Relaxed structures: Sr2Ag2Ga

Films of Sr2Ag2Ga were cut with (010) or (100) faces. Each has the bulk's composition, and bare surfaces. Indices refer to the conventional cell of the ordered crystal (C2/c). The in-plane lattice was held at the bulk's, and all atoms relaxed.

Sr2Ag2Ga (C2/c), relaxed in r2SCAN+rVV10:
{"group": "C2/c", "cell": {"a": 10.279, "b": 6.056, "c": 8.574, "beta": 102.98}, "sites": [["Ag", "8f", 0.1266, 0.374, 0.4973], ["Ga", "4e", 0, 0.3492, 0.75], ["Sr", "8f", 0.1515, 0.1325, 0.1525]]}

The (010) surface of Sr2Ag2Ga (C2/c), 12.1 Å film, relaxed in r2SCAN:
40
Lattice="8.629 -0.0064 0 -2.2913 10.0906 0 0 0 23.8044" pbc="T T F"
Sr 2.136 3.224 6.442
Sr -0.113 6.864 6.442
Ag 8.312 0.857 6.739
Ag 2.34 9.224 6.739
Ga 2.157 -0.002 6.921
Sr 6.547 3.384 7.933
Sr 4.105 6.697 7.933
Ag 4.019 1.41 8.307
Ag 6.633 8.671 8.307
Ga 6.472 -0.005 8.464
Ga 1.012 5.044 9.293
Ag 3.489 3.897 9.491
Ag 7.163 6.184 9.491
Sr 0.927 1.514 9.622
Sr 1.096 8.574 9.622
Ag -0.837 3.773 11.079
Ag 2.86 6.315 11.079
Ga 5.326 5.04 11.154
Sr 5.286 1.557 11.262
Sr 5.367 8.524 11.262
Sr 2.198 3.482 12.542
Sr -0.175 6.605 12.542
Ga 2.157 -0.002 12.65
Ag 8.32 1.266 12.726
Ag 2.332 8.815 12.726
Sr 6.557 3.525 14.183
Sr 4.096 6.556 14.183
Ag 3.994 1.142 14.314
Ag -1.971 8.945 14.314
Ga 6.472 -0.005 14.512
Ga 1.012 5.044 15.341
Ag 3.464 3.629 15.497
Ag -1.441 6.458 15.497
Sr 0.936 1.655 15.871
Sr 1.087 8.433 15.871
Ga 5.326 5.04 16.883
Ag -0.829 4.182 17.065
Ag 2.852 5.906 17.065
Sr 5.348 1.815 17.362
Sr 5.305 8.266 17.362

The (010) surface of Sr2Ag2Ga (C2/c), 12.1 Å film, relaxed in PBEsol:
40
Lattice="8.4994 0.0001 0 -2.2494 9.9879 0 0 0 23.8044" pbc="T T F"
Sr 2.107 3.212 6.516
Sr -0.107 6.776 6.516
Ag 8.2 0.919 6.782
Ag 2.3 9.07 6.782
Ga 2.125 0 6.942
Sr 6.461 3.375 8.008
Sr 4.039 6.613 8.008
Ag 3.984 1.383 8.308
Ag 6.516 8.605 8.308
Ga 6.375 0 8.466
Ga 1 4.994 9.358
Ag 3.427 3.834 9.51
Ag 7.072 6.155 9.51
Sr 0.926 1.502 9.645
Sr 1.074 8.486 9.645
Ag -0.825 3.728 11.1
Ga 5.25 4.994 11.133
Ag 2.825 6.26 11.1
Sr 5.2 1.536 11.255
Sr 5.299 8.452 11.255
Sr 2.174 3.458 12.55
Sr -0.174 6.53 12.55
Ga 2.125 0 12.671
Ag 8.199 1.266 12.704
Ag 2.3 8.722 12.704
Sr 6.448 3.492 14.159
Sr 4.051 6.496 14.159
Ag 3.947 1.161 14.294
Ag -1.947 8.827 14.294
Ga 6.375 0 14.446
Ga 1 4.994 15.339
Ag 3.391 3.611 15.496
Ag -1.391 6.377 15.496
Sr 0.914 1.619 15.796
Sr 1.086 8.369 15.796
Ga 5.25 4.994 16.862
Ag -0.825 4.076 17.022
Ag 2.825 5.912 17.022
Sr 5.268 1.782 17.289
Sr 5.232 8.206 17.289

The (010) surface of Sr2Ag2Ga (C2/c), 12.1 Å film, relaxed in r2SCAN+rVV10:
40
Lattice="8.5737 -0.0169 0 -2.289 10.0209 0 0 0 23.8044" pbc="T T F"
Sr 2.123 3.201 6.449
Sr -0.125 6.812 6.449
Ag 8.243 0.823 6.758
Ag 2.328 9.172 6.758
Ga 2.143 -0.004 6.932
Sr 6.507 3.352 7.949
Sr 4.065 6.644 7.949
Ag 3.989 1.402 8.33
Ag 6.582 8.594 8.33
Ga 6.43 -0.013 8.505
Ga 0.999 5.006 9.289
Ag 3.469 3.871 9.511
Ag 7.103 6.124 9.511
Sr 0.92 1.501 9.629
Sr 1.078 8.512 9.629
Ag -0.832 3.74 11.082
Ag 2.83 6.272 11.082
Ga 5.286 4.998 11.188
Sr 5.245 1.538 11.273
Sr 5.326 8.458 11.273
Sr 2.184 3.456 12.531
Sr -0.186 6.557 12.531
Ga 2.143 -0.004 12.616
Ag 8.261 1.253 12.723
Ag 2.31 8.742 12.723
Sr 6.509 3.493 14.176
Sr 4.062 6.503 14.176
Ag 3.961 1.122 14.294
Ag -1.963 8.89 14.294
Ga 6.43 -0.013 14.515
Ga 0.999 5.006 15.299
Ag 3.44 3.592 15.474
Ag -1.442 6.421 15.474
Sr 0.923 1.642 15.855
Sr 1.075 8.371 15.855
Ga 5.286 4.998 16.872
Ag -0.814 4.17 17.047
Ag 2.812 5.842 17.047
Sr 5.307 1.793 17.356
Sr 5.265 8.203 17.356

The (100) surface of Sr2Ag2Ga (C2/c), 10.0 Å film, relaxed in r2SCAN+rVV10:
20
Lattice="8.5737 0 0 0 6.056 0 0 0 21.0231" pbc="T T F"
Sr 2.097 2.172 6.358
Sr 6.384 3.884 6.358
Ag 5.138 0.767 6.89
Ag 0.851 5.289 6.89
Ga 7.595 0.905 7.942
Ga 3.309 5.151 7.942
Ag 1.472 0.828 9.282
Ag 5.759 5.229 9.282
Sr 4.457 2.252 9.51
Sr 0.17 3.804 9.51
Sr 7.521 0.776 11.513
Sr 3.234 5.28 11.513
Ag 1.931 2.2 11.741
Ag 6.218 3.856 11.741
Ga 4.382 2.123 13.081
Ga 0.095 3.933 13.081
Ag 6.84 2.261 14.133
Ag 2.553 3.795 14.133
Sr 1.307 0.856 14.665
Sr 5.594 5.2 14.665
